Computed properties of NiSn2 (Fm-3m)

This crystal was derived from NiSi2 (Fm-3m) by replacing Si by Sn.

How was it computed?
Structure relaxed by r2SCAN in our DFT code. Relaxed separately: PBEsol (our DFT code) and the machine-learned potential SevenNet-0.

Computing times, on virtual CPUs of a shared AMD EPYC server
Method | k-points | One run
r2SCAN (our DFT code) | 11×11×11 | 14 s on 1 CPU
PBEsol (our DFT code) | 11×11×11 | 12 s on 1 CPU
OFR2 (VASP) | 11×11×11 | not given
rSCAN (VASP) | 11×11×11 | not given
HSE06 (our DFT code) | 9×9×9 | 28 s on 4 CPUs
SevenNet-0 | n/a | under 1 s on 1 CPU
One run is the wall time to compute the 3-atom cell from scratch, at fixed geometry with those k-points, plus any analysis of its bands, orbitals and charges, which differs between methods.

The properties listed below are for a state with no moment on Ni. The plasma energy is the unscreened one, from the bands' slopes on the Fermi surface, which was sampled on a fine grid of its own, and not on the k-mesh. It is not the plasmon's energy, which is shifted by transitions between bands. Among metals that have been measured, Drude fits to optical data mostly come within 10% of such values for simple and noble metals. They are up to about 40% lower for transition metals and their compounds, and lower still for strongly correlated ones. The resistivity is only the part that phonons cause in a perfect, ordered crystal, by the Boltzmann equation with harmonic phonons and no thermal expansion. ABINIT's is scaled to our DFT code's PBEsol plasma energy. In tests, half of 74 compounds measured 1.1 to 2 times r2SCAN's value, or 1.2 to 2.1 times PBEsol's, in part from their defects. A quarter measured more, carbides often several times as much, and a few about a third less than was computed.

Where are the atoms?
Cubic, Fm-3m (No. 225), with a = 6.222 Å
Sn 8c (1/4, 1/4, 1/4)
Ni 4a (0, 0, 0)

What is known of its stability?
At 0 K, r2SCAN finds no imaginary vibration in a supercell of 192 atoms.

What does the calculation predict?
Property | r2SCAN | PBEsol | SevenNet-0
Formation energy (eV/atom) | −0.130 | −0.234 | −0.200
Volume per atom (Å³) | 20.07 | 19.81 | 20.80
Resistivity from phonons at 300 K (mean over directions), in μΩ cm | 8.30 | 8.36 | n/a
Drude plasma energy (mean over directions), in eV | 6.27 | 6.31 | n/a

It has no band gap in r2SCAN, and the states at the Fermi level are mainly Ni d and Sn p. It has none in HSE06 either.